Relaxed structures: Ca3Mg2Ag

One point defect at a time was put into Ca3Mg2Ag: Ag-on-Mg antisite (next to 4 Ag, 8 Ca and 2 Mg); Mg vacancy (next to 2 Ag, 8 Ca and 4 Mg); B interstitial. The perfect cell has 36 atoms. Its lattice was held, and the atoms relaxed.

Ca3Mg2Ag (C2/m), relaxed in r2SCAN:
{"group": "C2/m", "cell": {"a": 5.455, "b": 16.32, "c": 7.826, "beta": 90.0}, "sites": [["Ag", "4h", 0, 0.1554, 0.5], ["Ca", "4i", 0.0001, 0, 0.2596], ["Ca", "8j", 0.0002, 0.3276, 0.2691], ["Mg", "2b", 0, 0.5, 0], ["Mg", "2d", 0, 0.5, 0.5], ["Mg", "4g", 0, 0.1655, 0]]}

Ca3Mg2Ag (C2/m), relaxed in PBEsol:
{"group": "C2/m", "cell": {"a": 5.37, "b": 16.119, "c": 7.751, "beta": 90.0}, "sites": [["Ag", "4h", 0, 0.1559, 0.5], ["Ca", "4i", 0.0001, 0, 0.7401], ["Ca", "8j", 0.0002, 0.3274, 0.7298], ["Mg", "2b", 0, 0.5, 0], ["Mg", "2d", 0, 0.5, 0.5], ["Mg", "4g", 0, 0.1656, 0]]}

A neutral Ag-on-Mg antisite (next to 4 Ag, 8 Ca and 2 Mg) in Ca3Mg2Ag (C2/m), 36-atom cell, relaxed in r2SCAN:
{"group": "C2/m", "cell": {"a": 16.366, "b": 16.32, "c": 9.54, "beta": 124.88}, "sites": [["Ag", "2d", 0, 0.5, 0.5], ["Ag", "4h", 0, 0.1583, 0.5], ["Ag", "8j", 0.1727, 0.3412, 0.5029], ["Ca", "4i", 0.0796, 0, 0.7383], ["Ca", "4i", 0.0834, 0.5, 0.2723], ["Ca", "4i", 0.24, 0.5, 0.7412], ["Ca", "8j", 0.0753, 0.3331, 0.7264], ["Ca", "8j", 0.0874, 0.1729, 0.2647], ["Ca", "8j", 0.2426, 0.1728, 0.7294], ["Mg", "2a", 0, 0, 0], ["Mg", "4g", 0, 0.3384, 0], ["Mg", "4i", 0.1676, 0.5, 0.0163], ["Mg", "4i", 0.1702, 0, 0.4988], ["Mg", "8j", 0.1676, 0.1674, 0.9982]]}

A neutral Ag-on-Mg antisite (next to 4 Ag, 8 Ca and 2 Mg) in Ca3Mg2Ag (C2/m), 36-atom cell, relaxed in PBEsol:
{"group": "C2/m", "cell": {"a": 16.109, "b": 16.119, "c": 9.429, "beta": 124.71}, "sites": [["Ag", "2d", 0, 0.5, 0.5], ["Ag", "4h", 0, 0.1586, 0.5], ["Ag", "8j", 0.1722, 0.3408, 0.5027], ["Ca", "4i", 0.0795, 0, 0.7378], ["Ca", "4i", 0.0836, 0.5, 0.2729], ["Ca", "4i", 0.2394, 0.5, 0.7397], ["Ca", "8j", 0.0747, 0.333, 0.7247], ["Ca", "8j", 0.0879, 0.1731, 0.2662], ["Ca", "8j", 0.2422, 0.1729, 0.7281], ["Mg", "2a", 0, 0, 0], ["Mg", "4g", 0, 0.3382, 0], ["Mg", "4i", 0.1674, 0.5, 0.0153], ["Mg", "4i", 0.1697, 0, 0.4981], ["Mg", "8j", 0.1676, 0.1674, 0.9983]]}

A neutral Mg vacancy (next to 2 Ag, 8 Ca and 4 Mg) in Ca3Mg2Ag (C2/m), 36-atom cell, relaxed in r2SCAN:
35
Lattice="-5.4554 0 7.8261 8.183 -8.1599 0 8.183 8.1599 0" pbc="T T T"
Mg 10.911 -2.694 0
Mg 13.738 -0.152 0.023
Mg 2.728 0.03 0
Mg 5.43 2.715 0.014
Mg 8.039 5.548 0.012
Ca 2.733 -2.842 2.024
Ca 10.899 0.069 1.979
Ca 5.455 -5.351 2.071
Ca 8.209 -2.83 2.138
Ca 0.029 0.021 2.065
Ca 5.441 0.01 2.057
Ca 2.719 2.809 2.145
Ca 8.196 2.809 2.08
Ca 5.429 5.314 2.18
Ag 0 -2.563 3.913
Ag 5.446 -2.508 3.909
Ag 10.921 -2.508 3.917
Mg 2.752 -0.02 3.937
Mg 8.183 0.021 3.913
Mg 13.614 -0.02 3.889
Ag 5.479 2.537 3.866
Ag 0 2.559 3.913
Ag 10.888 2.537 3.96
Ca 2.754 -2.846 5.646
Ca 5.464 -5.351 5.681
Ca 8.157 -2.83 5.688
Ca 8.17 2.809 5.746
Ca -0.029 0.021 5.761
Ca 10.925 0.01 5.77
Ca 5.467 0.069 5.847
Ca 2.728 2.809 5.756
Ca 5.45 5.318 5.802
Mg 2.753 -5.445 7.812
Mg 0.145 -2.612 7.814
Mg 2.628 -0.152 7.803

A neutral Mg vacancy (next to 2 Ag, 8 Ca and 4 Mg) in Ca3Mg2Ag (C2/m), 36-atom cell, relaxed in PBEsol:
35
Lattice="-5.3698 0 7.7508 8.0547 -8.0597 0 8.0547 8.0597 0" pbc="T T T"
Mg 10.74 -2.663 0
Mg 13.515 -0.133 0.02
Mg 2.685 0.022 0
Mg 5.351 2.68 0.011
Mg 7.925 5.474 0.009
Ca 2.689 -2.812 2.019
Ca 0.026 0.019 2.049
Ca 5.357 0.011 2.038
Ca 10.729 0.068 1.964
Ca 5.364 -5.283 2.063
Ca 8.078 -2.796 2.124
Ca 2.677 2.777 2.125
Ca 8.074 2.776 2.066
Ca 5.348 5.249 2.16
Ag 5.393 2.516 3.825
Ag 0 -2.543 3.875
Ag 5.36 -2.488 3.872
Ag 10.75 -2.488 3.879
Mg 2.709 -0.021 3.893
Mg 8.055 0.02 3.875
Mg 13.4 -0.021 3.858
Ag 0 2.536 3.875
Ag 10.716 2.516 3.926
Ca 5.378 -5.283 5.625
Ca 2.707 -2.811 5.591
Ca 8.031 -2.796 5.626
Ca -0.026 0.019 5.702
Ca 10.753 0.011 5.712
Ca 2.691 2.777 5.688
Ca 8.036 2.776 5.685
Ca 5.366 5.248 5.732
Ca 5.38 0.068 5.786
Mg 2.704 -5.38 7.74
Mg 0.13 -2.586 7.742
Mg 2.594 -0.133 7.731

A neutral B interstitial in Ca3Mg2Ag (C2/m), 36-atom cell, relaxed in r2SCAN:
37
Lattice="-5.4554 0 7.8261 8.183 -8.1599 0 8.183 8.1599 0" pbc="T T T"
B 2.741 -2.727 0
Mg 10.924 -2.653 0
Mg 2.741 -0.345 0
Mg 13.74 0.158 0.016
Mg 5.532 2.595 0.019
Mg 10.924 3.061 0
Mg 8.571 5.45 0.048
Ca 5.536 5.417 1.823
Ca 10.896 0.122 1.933
Ca 2.744 2.785 2.018
Ca 8.141 -2.796 2.059
Ca 5.447 -0.088 2.096
Ca 0.073 -0.001 2.086
Ca 5.498 -5.268 2.174
Ca 8.177 2.832 2.155
Ca 2.783 -2.875 2.588
Ag 10.874 -2.501 3.643
Mg 13.618 0.065 3.753
Ag 5.433 2.482 3.778
Ag 0.014 -2.543 3.914
Mg 8.197 -0.012 3.913
Ag 0.014 2.571 3.913
Ag 10.96 2.482 4.048
Mg 2.776 0.065 4.073
Ag 5.519 -2.501 4.183
Ca 5.427 5.285 5.238
Ca 10.947 -0.088 5.729
Ca -0.046 -0.001 5.741
Ca 8.216 2.832 5.672
Ca 2.712 2.893 5.652
Ca 5.467 -5.374 5.808
Ca 8.252 -2.795 5.767
Ca 5.498 0.122 5.893
Ca 2.673 -2.743 6.003
Mg 2.68 -5.566 7.807
Mg -0.362 -2.71 7.778
Mg 2.654 0.158 7.81

A neutral B interstitial in Ca3Mg2Ag (C2/m), 36-atom cell, relaxed in PBEsol:
37
Lattice="-5.3698 0 7.7508 8.0547 -8.0597 0 8.0547 8.0597 0" pbc="T T T"
B 2.697 -2.679 0
Mg 10.753 -2.617 0
Mg 2.698 -0.3 0
Mg 13.517 0.137 0.014
Mg 5.445 2.572 0.023
Mg 10.752 3.003 0
Mg 8.397 5.384 0.048
Ca 5.443 5.342 1.833
Ca 10.728 0.116 1.923
Ca 8.009 -2.766 2.039
Ca 2.696 2.758 2.004
Ca 5.362 -0.084 2.072
Ca 0.068 -0.001 2.065
Ca 8.058 2.797 2.14
Ca 5.405 -5.206 2.157
Ca 2.743 -2.838 2.549
Ag 10.69 -2.48 3.624
Mg 13.407 0.066 3.734
Ag 5.349 2.459 3.739
Ag 0.014 -2.516 3.877
Mg 8.068 -0.021 3.875
Ag 0.013 2.549 3.875
Mg 2.731 0.066 4.018
Ag 10.787 2.46 4.012
Ag 5.445 -2.48 4.126
Ca 5.338 5.221 5.201
Ca 8.078 2.796 5.613
Ca 2.676 2.854 5.592
Ca 5.386 -5.301 5.746
Ca 8.127 -2.766 5.711
Ca 10.775 -0.084 5.678
Ca -0.04 0.001 5.687
Ca 5.41 0.116 5.828
Ca 2.638 -2.717 5.919
Mg 2.638 -5.489 7.728
Mg -0.319 -2.675 7.703
Mg 2.621 0.139 7.737
